Relaxed structures: LiInP2O7

One point defect at a time was put into LiInP2O7: O vacancy (site 2 of 7); Li interstitial. The perfect cell has 44 atoms. Its lattice was held, and the atoms relaxed.

LiInP2O7 (P21), relaxed in HSE06:
{"group": "P2_1", "cell": {"a": 4.954, "b": 8.508, "c": 7.088, "beta": 108.96}, "sites": [["In", "2a", 0.2115, 0.8564, 0.2309], ["Li", "2a", 0.1869, 0.503, 0.1613], ["O", "2a", 0.0475, 0.0377, 0.3644], ["O", "2a", 0.1457, 0.6502, 0.3779], ["O", "2a", 0.2071, 0.3203, 0.9962], ["O", "2a", 0.2331, 0.0241, 0.0066], ["O", "2a", 0.3846, 0.4205, 0.5793], ["O", "2a", 0.3951, 0.6769, 0.0864], ["O", "2a", 0.4121, 0.692, 0.7357], ["P", "2a", 0.2147, 0.5684, 0.5787], ["P", "2a", 0.4011, 0.1769, 0.0337]]}

LiInP2O7 (P21), relaxed in r2SCAN+rVV10:
{"group": "P2_1", "cell": {"a": 4.874, "b": 8.402, "c": 7.078, "beta": 109.94}, "sites": [["In", "2a", 0.0135, 0.1425, 0.2345], ["Li", "2a", 0.0182, 0.0033, 0.8286], ["O", "2a", 0.2202, 0.1766, 0.0076], ["O", "2a", 0.2296, 0.4784, 0.9954], ["O", "2a", 0.2298, 0.585, 0.5805], ["O", "2a", 0.2432, 0.3477, 0.3743], ["O", "2a", 0.2899, 0.9529, 0.3765], ["O", "2a", 0.2994, 0.8274, 0.9097], ["O", "2a", 0.3398, 0.3062, 0.7364], ["P", "2a", 0.3763, 0.3239, 0.9697], ["P", "2a", 0.3863, 0.4296, 0.5754]]}

A neutral O vacancy (site 2 of 7) in LiInP2O7 (P21), 44-atom cell, relaxed in HSE06:
43
Lattice="2.6391 0 6.7079 0 8.5078 0 -9.9088 0 -0.0176" pbc="T T T"
O -8.772 0.089 0.05
O -3.857 0.225 0.043
P -8.036 1.408 0.146
O -1.04 6.908 0.104
O -6.054 6.98 0.093
P -3.075 1.519 0.203
O -3.281 5.816 0.543
O -8.121 5.602 0.73
Li -4.382 4.306 1.102
Li -8.586 3.77 1.534
In -4.484 7.334 1.569
O -7.647 1.635 1.711
O -2.644 1.647 1.737
In 0.402 7.045 1.728
O -0.627 0.282 2.403
O -5.614 0.352 2.465
O -5.094 5.581 2.587
P -7.063 0.59 2.799
P -2.038 0.604 2.806
O -7.871 7.822 2.783
O -2.92 7.879 2.853
O 0.764 3.928 3.503
P -0.216 5.121 3.648
O -4.338 3.63 3.896
P -5.219 4.862 3.918
O -7.228 1.309 4.128
O -2.112 1.333 4.139
O -1.595 4.611 4.05
O -6.644 4.552 4.255
O 0.313 6.035 4.91
O -4.682 5.896 5.026
In -7.849 3.079 5.118
In -2.751 3.095 5.105
Li -2.913 0.023 5.602
Li 2.101 0.013 5.727
O -4.103 1.468 6.06
O 0.819 1.52 6.058
P 0.649 5.768 6.446
O -6.281 2.634 6.625
O 1.298 4.407 6.577
P -4.245 5.731 6.556
O -1.309 2.747 6.676
O -3.413 4.455 6.657

A neutral O vacancy (site 2 of 7) in LiInP2O7 (P21), 44-atom cell, relaxed in PBEsol:
43
Lattice="2.5968 0 6.6956 0 8.4869 0 -9.8534 0 0.0233" pbc="T T T"
O -3.833 0.206 0.041
O -8.718 0.068 0.08
O -1.05 6.92 0.116
O -6.033 6.983 0.136
P -7.983 1.4 0.167
P -3.052 1.512 0.205
O -3.289 5.783 0.565
O -8.108 5.572 0.77
Li -4.371 4.274 1.152
Li -8.568 3.748 1.57
In -4.449 7.321 1.597
O -7.594 1.649 1.744
In 0.4 7.034 1.735
O -2.63 1.657 1.753
O -0.561 0.331 2.418
O -5.521 0.395 2.512
O -5.091 5.565 2.593
P -6.994 0.592 2.83
P -1.995 0.607 2.817
O -7.769 7.77 2.807
O -2.845 7.823 2.863
O 0.696 3.888 3.492
P -0.27 5.108 3.639
O -4.404 3.583 3.921
P -5.245 4.858 3.939
O -1.675 4.628 4.033
O -7.183 1.304 4.173
O -2.092 1.33 4.164
O -6.696 4.601 4.269
O 0.278 6.03 4.903
O -4.679 5.902 5.04
In -7.839 3.077 5.142
In -2.782 3.086 5.114
Li -2.908 8.481 5.58
Li 2.069 8.483 5.683
O 0.807 1.502 6.039
O -4.084 1.45 6.059
P 0.609 5.753 6.453
O -6.268 2.641 6.634
O 1.275 4.389 6.599
P -4.26 5.718 6.587
O -1.324 2.756 6.672
O -3.428 4.429 6.69

A neutral O vacancy (site 2 of 7) in LiInP2O7 (P21), 44-atom cell, relaxed in r2SCAN:
43
Lattice="2.5716 0 6.6709 0 8.4581 0 -9.8337 0 0.0527" pbc="T T T"
O -8.697 0.073 0.11
O -3.82 0.208 0.056
O -1.062 6.899 0.125
P -7.959 1.395 0.193
P -3.037 1.505 0.211
O -6.029 6.954 0.153
O -3.282 5.757 0.569
O -8.094 5.559 0.788
Li -4.366 4.25 1.17
Li -8.576 3.734 1.598
In -4.437 7.293 1.604
O -2.606 1.644 1.749
In 0.404 7.017 1.727
O -7.566 1.635 1.76
O -0.55 0.336 2.435
O -5.505 0.394 2.528
O -5.099 5.554 2.605
P -6.967 0.594 2.85
P -1.98 0.61 2.821
O -7.741 7.75 2.827
O -2.822 7.801 2.856
O 0.646 3.864 3.493
P -0.301 5.091 3.629
O -4.43 3.576 3.927
P -5.266 4.844 3.937
O -1.7 4.622 4.029
O -7.162 1.307 4.18
O -2.095 1.334 4.155
O -6.71 4.585 4.259
O 0.251 5.999 4.894
O -4.708 5.873 5.045
In -2.8 3.076 5.11
In -7.845 3.065 5.151
Li -2.919 8.444 5.565
Li 2.048 8.444 5.648
O 0.786 1.494 6.021
O -4.095 1.442 6.062
P 0.584 5.733 6.437
O -6.266 2.628 6.634
O 1.262 4.384 6.577
P -4.28 5.698 6.582
O -1.33 2.742 6.655
O -3.451 4.418 6.679

A neutral O vacancy (site 2 of 7) in LiInP2O7 (P21), 44-atom cell, relaxed in r2SCAN+rVV10:
43
Lattice="2.4995 0 6.6223 0 8.4018 0 -9.7466 0 0.1251" pbc="T T T"
O -3.784 0.198 0.08
O -1.07 6.876 0.14
O -8.618 0.066 0.178
P -7.876 1.386 0.249
P -2.997 1.493 0.225
O -5.991 6.921 0.202
O -3.267 5.701 0.596
O -8.046 5.514 0.85
Li -4.339 4.201 1.223
In -4.389 7.247 1.638
Li -8.557 3.708 1.658
In 0.404 6.979 1.727
O -7.474 1.629 1.812
O -2.556 1.637 1.759
O -0.487 0.368 2.474
O -5.403 0.416 2.597
O -5.091 5.519 2.614
P -1.929 0.613 2.838
P -6.874 0.593 2.903
O -7.621 7.676 2.872
O -2.741 7.726 2.86
O 0.536 3.804 3.471
P -0.377 5.06 3.597
O -4.496 3.526 3.948
P -5.299 4.816 3.943
O -1.791 4.623 3.989
O -7.098 1.299 4.231
O -2.084 1.332 4.168
O -6.755 4.586 4.239
O 0.184 5.953 4.869
In -2.833 3.062 5.099
O -4.743 5.839 5.055
In -7.831 3.048 5.175
Li -2.934 8.369 5.537
Li 1.99 8.37 5.578
O 0.746 1.471 5.975
O -4.091 1.424 6.058
P 0.523 5.694 6.411
O -6.25 2.623 6.646
O -1.352 2.736 6.63
O 1.225 4.357 6.555
P -4.309 5.661 6.59
O -3.478 4.382 6.679

A neutral Li interstitial in LiInP2O7 (P21), 44-atom cell, spin-polarized, relaxed in HSE06:
45
Lattice="2.6391 0 6.7079 0 8.5078 0 -9.9088 0 -0.0176" pbc="T T T"
O -3.837 0.201 0.044
O -1.097 4.434 0.017
O -5.902 6.952 -0.004
O -8.769 0.176 0.085
O -8.821 2.704 0.063
P -7.983 1.447 0.318
P -3.06 1.49 0.26
O -3.17 5.654 0.73
O -7.928 5.649 0.763
Li -9.317 4.32 0.991
Li -4.347 4.184 1.106
In -4.365 7.255 1.543
In 0.191 7.423 1.698
O -2.86 1.679 1.839
O -7.61 1.517 1.874
O -5.525 0.226 2.501
O -0.631 0.747 2.524
O -5.215 5.565 2.606
O 0.318 5.092 2.667
O -2.681 7.797 2.658
P -2.094 0.681 2.838
Li -7.65 5.736 2.759
P -6.953 0.476 2.91
O -7.776 7.707 2.939
O -1.759 4.295 3.908
P -0.261 4.478 3.916
P -5.305 4.835 3.941
O -4.519 3.554 3.961
O -7.055 1.198 4.246
O -2.425 1.179 4.229
O 0.451 3.192 4.249
O -6.783 4.592 4.233
O 0.073 5.592 5.027
O -4.706 5.851 5.023
In -2.861 2.987 5.145
In -7.733 2.916 5.297
Li -2.889 0.032 5.714
Li 2.105 8.464 5.65
O 0.951 1.419 6.333
O -4.041 1.493 6.258
P -4.131 5.719 6.52
P 0.669 5.662 6.495
O 1.46 6.945 6.535
O -1.246 2.714 6.608
O -3.28 4.459 6.595

A neutral Li interstitial in LiInP2O7 (P21), 44-atom cell, spin-polarized, relaxed in PBEsol:
45
Lattice="2.5968 0 6.6956 0 8.4869 0 -9.8534 0 0.0233" pbc="T T T"
O -3.816 0.184 0.042
O -1.111 4.386 0.042
O -5.878 6.946 0.046
O -8.708 0.149 0.094
O -8.763 2.708 0.083
P -7.929 1.436 0.332
P -3.032 1.482 0.252
O -7.927 5.63 0.799
O -3.169 5.615 0.791
Li -9.285 4.281 1.051
Li -4.339 4.135 1.178
In -4.332 7.243 1.577
In 0.187 7.398 1.703
O -2.836 1.694 1.842
O -7.563 1.528 1.903
O -5.441 0.262 2.544
O -0.569 0.793 2.538
O -5.245 5.559 2.616
O -2.596 7.758 2.647
O 0.266 5.138 2.661
P -2.044 0.692 2.839
Li -7.603 5.731 2.783
P -6.891 0.482 2.941
O -7.703 7.672 2.981
O -1.833 4.318 3.879
P -0.323 4.493 3.909
O -4.552 3.52 3.963
P -5.32 4.825 3.964
O -2.412 1.172 4.239
O 0.387 3.183 4.213
O -7.003 1.206 4.286
O -6.811 4.607 4.271
O 0.003 5.598 5.046
O -4.695 5.853 5.034
In -2.876 2.983 5.148
In -7.729 2.912 5.309
Li 2.091 8.416 5.617
Li -2.893 0.008 5.7
O 0.943 1.391 6.303
O -4.015 1.477 6.261
P 0.621 5.633 6.519
O -1.251 2.725 6.59
O -3.299 4.427 6.638
P -4.148 5.7 6.556
O 1.424 6.921 6.555

A neutral Li interstitial in LiInP2O7 (P21), 44-atom cell, spin-polarized, relaxed in r2SCAN:
45
Lattice="2.5716 0 6.6709 0 8.4581 0 -9.8337 0 0.0527" pbc="T T T"
O -1.108 4.383 0.034
O -8.692 0.149 0.143
O -3.807 0.195 0.072
O -8.735 2.69 0.107
O -5.879 6.927 0.067
P -3.025 1.486 0.274
P -7.905 1.427 0.359
O -7.922 5.62 0.804
O -3.159 5.606 0.782
Li -9.265 4.261 1.067
Li -4.33 4.128 1.195
In -4.324 7.218 1.592
In 0.176 7.373 1.697
O -7.52 1.521 1.916
O -2.826 1.695 1.856
O -0.569 0.801 2.522
O -5.427 0.254 2.584
O -5.239 5.534 2.623
O 0.272 5.072 2.655
O -2.593 7.753 2.661
P -2.032 0.703 2.847
Li -7.616 5.701 2.793
P -6.872 0.479 2.961
O -7.683 7.65 2.978
O -1.846 4.296 3.859
P -0.342 4.459 3.891
O -4.572 3.509 3.975
P -5.333 4.809 3.963
O -2.377 1.182 4.242
O 0.348 3.157 4.226
O -7.006 1.199 4.297
O -6.815 4.59 4.269
O -0.026 5.562 5.024
O -4.714 5.831 5.031
In -2.89 2.975 5.148
In -7.733 2.899 5.321
Li 2.06 8.392 5.595
Li -2.892 0.004 5.682
O -4.035 1.459 6.249
O 0.919 1.393 6.306
P 0.595 5.617 6.485
P -4.171 5.691 6.546
O 1.393 6.899 6.512
O -1.268 2.719 6.587
O -3.326 4.424 6.625

A neutral Li interstitial in LiInP2O7 (P21), 44-atom cell, spin-polarized, relaxed in r2SCAN+rVV10:
45
Lattice="2.4995 0 6.6223 0 8.4018 0 -9.7466 0 0.1251" pbc="T T T"
O -1.112 4.345 0.031
O -3.769 0.19 0.12
O -5.842 6.895 0.135
O -8.609 0.135 0.193
O -8.643 2.681 0.155
P -2.983 1.48 0.306
P -7.82 1.412 0.396
O -3.137 5.565 0.831
O -7.886 5.577 0.852
Li -9.202 4.207 1.141
Li -4.295 4.083 1.269
In -4.278 7.173 1.649
In 0.163 7.325 1.669
O -7.419 1.519 1.948
O -2.771 1.698 1.885
O -0.506 0.82 2.539
O 0.219 5.05 2.636
O -5.234 5.491 2.637
O -5.334 0.269 2.673
O -2.517 7.696 2.681
Li -7.583 5.663 2.822
P -1.967 0.71 2.87
P -6.794 0.48 3.007
O -7.594 7.589 3.007
O -1.933 4.275 3.79
P -0.429 4.436 3.855
O -4.614 3.458 3.994
P -5.346 4.775 3.979
O 0.249 3.128 4.198
O -6.968 1.198 4.337
O -2.321 1.178 4.265
O -6.831 4.579 4.287
O -0.154 5.524 5.009
O -4.719 5.799 5.036
In -2.909 2.959 5.143
In -7.724 2.885 5.335
Li 1.993 8.326 5.521
Li -2.894 8.383 5.659
O -4.03 1.432 6.224
O 0.879 1.378 6.273
O 1.312 6.86 6.447
P 0.514 5.578 6.45
O -1.295 2.718 6.579
O -3.351 4.388 6.635
P -4.196 5.654 6.559
